Relaxed structures: KNaCd2Sb2

Films of KNaCd2Sb2 with (11-20) faces were cut to different thicknesses. Each has the bulk's composition, and bare surfaces. Indices refer to the conventional cell of the ordered crystal (P-3m1). The in-plane lattice was held at the bulk's, and all atoms relaxed.

The (11-20) surface of KNaCd2Sb2 (P-3m1), 4.8 Å film, relaxed in HSE06:
12
Lattice="9.0785 0 0 0 8.3764 0 0 0 15.4072" pbc="T T F"
Na 4.539 4.188 5.519
Sb 6.397 1.592 6.278
Sb 2.681 6.785 6.278
Cd 3.509 1.098 6.886
Cd 5.569 7.278 6.886
K 0 4.188 7.249
K 0 0 8.158
Cd 5.569 3.09 8.521
Cd 3.509 5.286 8.521
Sb 2.681 2.596 9.129
Sb 6.397 5.78 9.129
Na 4.539 0 9.888

The (11-20) surface of KNaCd2Sb2 (P-3m1), 4.8 Å film, relaxed in PBEsol:
12
Lattice="8.7026 0 0 0 8.3358 0 0 0 15.4072" pbc="T T F"
Na 4.351 4.168 5.583
Sb 6.195 1.553 6.285
Sb 2.508 6.783 6.285
Cd 3.352 1.113 6.896
Cd 5.35 7.222 6.896
K 0 4.168 7.142
K 0 0 8.266
Cd 5.35 3.054 8.512
Cd 3.352 5.281 8.512
Sb 2.508 2.615 9.123
Sb 6.195 5.721 9.123
Na 4.351 0 9.824

The (11-20) surface of KNaCd2Sb2 (P-3m1), 4.8 Å film, relaxed in r2SCAN:
12
Lattice="8.9889 0 0 0 8.3675 0 0 0 15.4072" pbc="T T F"
Na 4.494 4.184 5.538
Sb 6.355 1.585 6.278
Sb 2.634 6.782 6.278
Cd 3.475 1.099 6.889
Cd 5.514 7.269 6.889
K 0 4.184 7.205
K 0 0 8.203
Cd 5.514 3.085 8.518
Cd 3.475 5.282 8.518
Sb 2.634 2.599 9.129
Sb 6.355 5.769 9.129
Na 4.494 0 9.87

The (11-20) surface of KNaCd2Sb2 (P-3m1), 7.2 Å film, relaxed in HSE06:
18
Lattice="9.0785 0 0 0 8.3764 0 0 0 17.8145" pbc="T T F"
Sb 6.253 1.541 6.276
Sb 2.826 6.836 6.276
K 0 4.188 6.467
Cd 3.364 1.228 6.663
Cd 5.715 7.148 6.663
Na 4.539 4.188 6.755
K 0 0 8.907
Na 4.539 0 8.907
Cd 6.403 2.641 8.907
Sb 2.255 2.82 8.907
Sb 6.824 5.556 8.907
Cd 2.675 5.736 8.907
Na 4.539 4.188 11.06
Cd 3.364 1.228 11.152
Cd 5.715 7.148 11.152
K 0 4.188 11.347
Sb 6.253 1.541 11.538
Sb 2.826 6.836 11.538

The (11-20) surface of KNaCd2Sb2 (P-3m1), 7.2 Å film, relaxed in PBEsol:
18
Lattice="8.7026 0 0 0 8.3358 0 0 0 17.8145" pbc="T T F"
Sb 6.054 1.509 6.296
Sb 2.648 6.827 6.296
K 0 4.168 6.401
Cd 3.193 1.245 6.682
Cd 5.51 7.091 6.682
Na 4.351 4.168 6.764
K 0 0 8.907
Na 4.351 0 8.907
Cd 6.2 2.617 8.907
Sb 2.094 2.826 8.907
Sb 6.608 5.51 8.907
Cd 2.503 5.719 8.907
Cd 3.193 1.245 11.132
Na 4.351 4.168 11.05
Cd 5.51 7.091 11.132
K 0 4.168 11.413
Sb 6.054 1.509 11.519
Sb 2.648 6.827 11.519

The (11-20) surface of KNaCd2Sb2 (P-3m1), 7.2 Å film, relaxed in r2SCAN:
18
Lattice="8.9889 0 0 0 8.3675 0 0 0 17.8145" pbc="T T F"
Sb 6.219 1.531 6.283
Sb 2.77 6.836 6.283
K 0 4.184 6.42
Cd 3.33 1.233 6.675
Cd 5.659 7.134 6.675
Na 4.494 4.184 6.798
K 0 0 8.907
Na 4.494 0 8.907
Cd 6.397 2.633 8.907
Sb 2.199 2.822 8.907
Sb 6.79 5.545 8.907
Cd 2.592 5.734 8.907
Na 4.494 4.184 11.017
Cd 3.33 1.233 11.139
Cd 5.659 7.134 11.139
K 0 4.184 11.395
Sb 6.219 1.531 11.531
Sb 2.77 6.836 11.531

The (11-20) surface of KNaCd2Sb2 (P-3m1), 9.6 Å film, relaxed in HSE06:
24
Lattice="9.0785 0 0 0 8.3764 0 0 0 20.2217" pbc="T T F"
K 0 4.188 6.263
Sb 6.303 1.51 6.36
Sb 2.776 6.866 6.36
Na 4.539 4.188 6.84
Cd 3.485 1.173 6.945
Cd 5.594 7.204 6.945
K 0 0 8.412
Sb 2.133 2.845 8.814
Sb 6.946 5.532 8.814
Cd 6.742 2.654 8.898
Cd 2.337 5.723 8.898
Na 4.539 0 9.668
Na 4.539 4.188 10.554
Cd 2.337 1.534 11.323
Cd 6.742 6.842 11.323
Sb 6.946 1.343 11.407
Sb 2.133 7.033 11.407
K 0 4.188 11.809
Cd 5.594 3.016 13.276
Cd 3.485 5.361 13.276
Na 4.539 0 13.382
Sb 2.776 2.678 13.861
Sb 6.303 5.698 13.861
K 0 0 13.958

The (11-20) surface of KNaCd2Sb2 (P-3m1), 9.6 Å film, relaxed in PBEsol:
24
Lattice="8.7026 0 0 0 8.3358 0 0 0 20.2217" pbc="T T F"
K 0 4.168 6.151
Sb 6.083 1.501 6.412
Sb 2.62 6.835 6.412
Na 4.351 4.168 6.929
Cd 3.317 1.169 7.028
Cd 5.386 7.167 7.028
K 0 0 8.333
Sb 1.878 2.817 8.822
Sb 6.824 5.519 8.822
Cd 6.671 2.674 8.905
Cd 2.031 5.662 8.905
Na 4.351 0 9.734
Na 4.351 4.168 10.488
Cd 2.031 1.494 11.317
Cd 6.671 6.842 11.317
Sb 6.824 1.351 11.4
Sb 1.878 6.984 11.4
K 0 4.168 11.888
Cd 5.386 2.999 13.193
Cd 3.317 5.337 13.193
Na 4.351 0 13.293
Sb 2.62 2.667 13.809
Sb 6.083 5.669 13.809
K 0 0 14.071

The (11-20) surface of KNaCd2Sb2 (P-3m1), 9.6 Å film, relaxed in r2SCAN:
24
Lattice="8.9889 0 0 0 8.3675 0 0 0 20.2217" pbc="T T F"
K 0 4.184 6.24
Sb 6.263 1.509 6.363
Sb 2.726 6.859 6.363
Na 4.494 4.184 6.854
Cd 3.453 1.168 6.955
Cd 5.535 7.2 6.955
K 0 0 8.429
Sb 2.094 2.836 8.818
Sb 6.895 5.531 8.818
Cd 6.699 2.66 8.898
Cd 2.29 5.708 8.898
Na 4.494 0 9.659
Na 4.494 4.184 10.562
Cd 2.29 1.524 11.324
Cd 6.699 6.844 11.324
Sb 6.895 1.347 11.404
Sb 2.094 7.02 11.404
K 0 4.184 11.793
Cd 5.535 3.016 13.267
Cd 3.453 5.352 13.267
Na 4.494 0 13.368
Sb 2.726 2.675 13.858
Sb 6.263 5.693 13.858
K 0 0 13.982
